Relaxed structures: HfTaNbC3

One point defect at a time was put into HfTaNbC3: C vacancy (site 2 of 3); C vacancy (site 3 of 3). The perfect cell has 30 atoms. Its lattice was held, and the atoms relaxed.

A neutral C vacancy (site 2 of 3) in HfTaNbC3 (Imm2), 30-atom cell, relaxed in PBEsol (VASP):
29
Lattice="4.7647 2.2475 -4.7654 4.7647 2.2475 4.7654 6.3529 -4.4949 0" pbc="T T T"
Hf 4.798 2.238 -4.729
C 9.529 -2.247 -3.158
Ta 6.353 0 -3.215
Ta 9.536 0.002 -3.203
C 6.338 2.263 -3.171
Nb 7.94 -2.229 -1.583
C 4.762 -0.012 -1.618
C 7.944 0.012 -1.618
C 11.121 -0.004 -1.622
Nb 7.928 2.131 -1.57
Nb 4.766 2.229 -1.583
C 6.364 -2.256 0.023
C 3.182 -2.247 0.002
C 9.529 -2.247 0.037
Hf 3.168 0.013 0.017
Hf 6.353 0 0.019
Hf 9.538 -0.013 0.017
Hf 12.673 0.01 0.036
C 9.524 2.247 0.002
C 6.341 2.256 0.023
Ta 7.868 -2.239 1.523
Ta 4.838 2.239 1.523
C 4.758 0.011 1.627
C 7.948 -0.011 1.627
C 11.133 -0.015 1.594
Ta 7.934 2.245 1.562
C 6.349 2.252 3.143
Nb 6.353 0 3.194
Nb 9.542 0.116 3.195

A neutral C vacancy (site 3 of 3) in HfTaNbC3 (Imm2), 30-atom cell, relaxed in PBEsol (VASP):
29
Lattice="4.7647 2.2475 -4.7654 4.7647 2.2475 4.7654 6.3529 -4.4949 0" pbc="T T T"
C 7.951 -0.009 -4.751
C 9.522 -2.245 -3.159
Ta 9.527 0.012 -3.185
Ta 6.369 0.129 -3.197
C 6.35 2.239 -3.161
Nb 11.104 -2.253 -1.557
C 4.775 -0.011 -1.642
C 7.956 -0.016 -1.61
C 11.118 0 -1.625
Nb 8.019 -2.257 -1.518
Nb 7.941 2.247 -1.544
C 6.353 -2.247 0
C 9.52 -2.239 0.015
Hf 3.176 0 -0.032
Hf 6.364 -0.013 -0.024
Hf 9.499 0.01 -0.047
Hf 12.736 -0.01 -0.047
C 6.344 2.247 0.033
C 9.538 2.248 0.033
Ta 7.943 -2.259 1.58
C 4.768 0.008 1.605
C 7.949 -0.003 1.607
Ta 4.749 2.119 1.569
Ta 7.941 2.247 1.571
C 6.343 2.259 3.124
C 9.515 -2.232 3.155
Nb 6.367 0.006 3.209
Nb 9.451 0.01 3.247
Hf 11.106 -2.235 4.741
